Sn3TiS5Se3 (P3m1)

This crystal was built from Hf3TiS5Se3 (P3m1; itself made from HfS2 by substitution) by replacing Hf by Sn.

Our DFT code relaxed the cell in rVV10, with our DFT code's soft PAW datasets, plane waves to 420 eV, Gaussian smearing of 0.1 eV. That geometry also served for the hybrid HSEsol (our DFT code) and LDA (VASP).

Computing times, on virtual CPUs of a shared Intel Xeon (Granite Rapids) server
Method | k-points | One run
rVV10 (our DFT code) | 10×10×2 | 3.4 min on 1 CPU
LDA (VASP) | 10×10×2 | not given
r2SCAN+SOC (our DFT code) | 10×10×2 | 17 min on 2 CPUs
HSEsol (our DFT code) | 6×6×1 | 3.2 min on 2 CPUs
One run is the wall time to compute the 12-atom cell from scratch, at fixed geometry with those k-points, plus any analysis of its bands, orbitals and charges, which differs between methods.

The formation energy's elemental references include the S8 molecule. The geometry comes from the rVV10 functional, which tends to make lattice constants too large, by up to about 3%.

The crystal is trigonal, P3m1 (No. 156), with a = 3.739 Å, c = 23.709 Å. Its sites are S 1c (2/3, 1/3, 0.8170), 1b (1/3, 2/3, 0.6910), 1c (2/3, 1/3, 0.3138), 1b (1/3, 2/3, 0.4333), 1c (2/3, 1/3, 0.0551); Ti 1a (0, 0, 0.0034); Se 1b (1/3, 2/3, 0.9381), 1c (2/3, 1/3, 0.5665), 1b (1/3, 2/3, 0.1806); Sn 1a (0, 0, 0.7540), 1a (0, 0, 0.4965), 1a (0, 0, 0.2507). Ti has 3 S at 2.48 and 3 Se at 2.66 Å.

Band gap (eV): rVV10 gives 0.30, HSEsol gives 0.99, LDA gives 0.21
Formation energy (eV/atom): rVV10 gives −0.611
Volume per atom (Å³): rVV10 gives 23.92
Harmonic-mean electron mass (m_e): rVV10 gives 0.733
Harmonic-mean hole mass (m_e): rVV10 gives 0.21

In rVV10 the gap is indirect; the valence edge is mainly Se p and S p; the conduction edge is mainly Ti d.